Pb2SnHf3O9 (P4/mmm)

Pb2SnHf3O9 was derived from Pb2SnTi3O9 (P4/mmm; itself made from PbTiO3 by substitution) by replacing Ti by Hf.

Structure relaxed by PBE in the program VASP. Also run on that structure: LAK (VASP). Relaxed separately: the machine-learned potential MACE-MPA-0.

Computing times, on virtual CPUs of a shared server
Method | k-points | One run
PBE (VASP) | 8×8×3 | 3.6 min on 4 CPUs
LAK (VASP) | 8×8×3 | 18 min on 2 CPUs
MACE-MPA-0 | n/a | under 1 s on 1 CPU
One run is the wall time to compute the 15-atom cell from scratch, at fixed geometry with those k-points, plus any analysis of its bands, orbitals and charges, which differs between methods.

A machine-learned potential finds that this structure, once disturbed, distorts and gains at least 59 meV per atom. Spin-orbit coupling is left out of the properties listed below, though the crystal holds Pb.

{"space_group": "P4/mmm (No. 123)", "abc_angstrom": [4.148, 4.148, 12.443], "angles": [90, 90, 90], "sites": [["O", "2f", 0, 0.5, 0], ["O", "2h", 0.5, 0.5, 0.167], ["O", "4i", 0, 0.5, 0.3343], ["O", "1d", 0.5, 0.5, 0.5], ["Hf", "1c", 0.5, 0.5, 0], ["Hf", "2h", 0.5, 0.5, 0.3341], ["Sn", "1b", 0, 0, 0.5], ["Pb", "2g", 0, 0, 0.167]]}

Hf has 6 O at 2.06 to 2.08 Å.

At 0 K, MACE-MPA-0 finds it unstable, with imaginary vibration at the zone centre (down to 138i cm⁻¹).

Method | Band gap (eV) | Formation energy (eV/atom) | Volume per atom (Å³) | Harmonic-mean hole mass (m_e)
PBE | 2.18 | −2.520 | 14.27 | n/a
MACE-MPA-0 | n/a | −2.670 | 14.33 | n/a
LAK | 2.75 | n/a | n/a | 0.55

In PBE the gap is direct; the valence edge is mainly O p; the conduction edge is mainly Pb p and Sn p.